Relaxed structures: Pb3GeSSe2Te

In a sheet of Pb3GeSSe2Te, every Pb atom was replaced by Zn, Cd or Sn. Each began in the structure of Pb3GeSSe2Te, and the atoms and the in-plane lattice relaxed within its symmetry.

A sheet of Zn3GeSSe2Te, relaxed in PBE (GPAW):
8
Lattice="0 -10.4677 0 3.9435 0 0 0 0 15.7667" pbc="T T F"
Se 0 -7.787 5.885
Zn 1.972 -7.021 7.062
S 0 -3.751 7.142
Zn 0 -9.639 7.39
Zn 1.972 -2.547 7.443
Te 1.972 -0.261 8.616
Se 1.972 -6.16 9.304
Ge 0 -4.479 9.48

A sheet of Cd3GeSSe2Te, unstable to distortion according to a learned potential, relaxed in PBE (GPAW):
8
Lattice="0 -7.8726 0 3.986 0 0 0 0 15.9447" pbc="T T F"
Se 0 -6.87 6.088
Cd 1.993 -4.911 6.623
S 0 -2.921 6.564
Cd 1.993 -0.961 6.725
Cd 0 -6.806 8.899
Ge 0 -3.007 9.029
Se 1.993 -4.913 9.381
Te 1.993 -0.932 9.677

A sheet of Sn3GeSSe2Te, relaxed in PBE (GPAW):
8
Lattice="0 -8.7699 0 4.2238 0 0 0 0 16.0917" pbc="T T F"
Sn 2.112 -5.604 6.465
Se 0 -7.543 6.628
Sn 2.112 -1.322 6.634
S 0 -3.115 6.695
Se 2.112 -5.182 9.142
Ge 0 -3.436 9.06
Sn 0 -7.633 9.361
Te 2.112 -1.056 9.55

A sheet of Sn3GeSSe2Te, held on the lattice of Pb3GeSSe2Te, relaxed in PBE (GPAW):
8
Lattice="0 -8.7085 0 4.3255 0 0 0 0 16.0586" pbc="T T F"
Sn 2.163 -5.572 6.483
Se 0 -7.489 6.629
Sn 2.163 -1.319 6.647
S 0 -3.089 6.712
Ge 0 -3.416 9.068
Se 2.163 -5.148 9.151
Sn 0 -7.575 9.356
Te 2.163 -1.04 9.554
